Relaxed structures: Ge5SiN8

A uniaxial stress strained Ge5SiN8 along [111]. Positive strain is tensile. The atoms and the rest of the lattice relaxed, so that the only stress is the imposed one.

Ge5SiN8 (F-43m), +1.5% uniaxial strain along [111], relaxed in PBEsol (Quantum ESPRESSO):
{"group": "R3m", "cell": {"a": 5.754, "c": 14.333}, "sites": [["Ge", "3a", 0, 0, 0.1251], ["Ge", "3a", 0, 0, 0.4993], ["Ge", "9b", 0.0001, 0.5, 0.625], ["N", "3a", 0, 0, 0.3667], ["N", "3a", 0, 0, 0.8786], ["N", "9b", 0.0216, 0.5108, 0.8777], ["N", "9b", 0.1716, 0.3431, 0.7073], ["Si", "3a", 0, 0, 0.7503]]}

Ge5SiN8 (F-43m), +3% uniaxial strain along [111], relaxed in PBEsol (Quantum ESPRESSO):
{"group": "R3m", "cell": {"a": 5.744, "c": 14.545}, "sites": [["Ge", "3a", 0, 0, 0.5012], ["Ge", "3a", 0, 0, 0.8748], ["Ge", "9b", 0.1667, 0.3335, 0.7084], ["N", "3a", 0, 0, 0.1211], ["N", "3a", 0, 0, 0.6338], ["N", "9b", 0.0101, 0.505, 0.6258], ["N", "9b", 0.1775, 0.355, 0.4557], ["Si", "3a", 0, 0, 0.2496]]}

Ge5SiN8 (F-43m), +4.5% uniaxial strain along [111], relaxed in PBEsol (Quantum ESPRESSO):
{"group": "R3m", "cell": {"a": 5.737, "c": 14.757}, "sites": [["Ge", "3a", 0, 0, 0.5016], ["Ge", "3a", 0, 0, 0.8747], ["Ge", "9b", 0.1668, 0.3336, 0.7085], ["N", "3a", 0, 0, 0.1205], ["N", "3a", 0, 0, 0.6344], ["N", "9b", 0.0103, 0.5051, 0.6255], ["N", "9b", 0.1775, 0.355, 0.4557], ["Si", "3a", 0, 0, 0.2496]]}

Ge5SiN8 (F-43m), +4.5% uniaxial strain along [111], other dimensions held, relaxed in PBEsol (Quantum ESPRESSO):
{"group": "R3m", "cell": {"a": 5.765, "c": 14.757}, "sites": [["Ge", "3a", 0, 0, 0.1253], ["Ge", "3a", 0, 0, 0.4986], ["Ge", "9b", 0.0001, 0.5001, 0.6248], ["N", "3a", 0, 0, 0.3656], ["N", "3a", 0, 0, 0.8796], ["N", "9b", 0.0219, 0.511, 0.8776], ["N", "9b", 0.1718, 0.3437, 0.7077], ["Si", "3a", 0, 0, 0.7503]]}
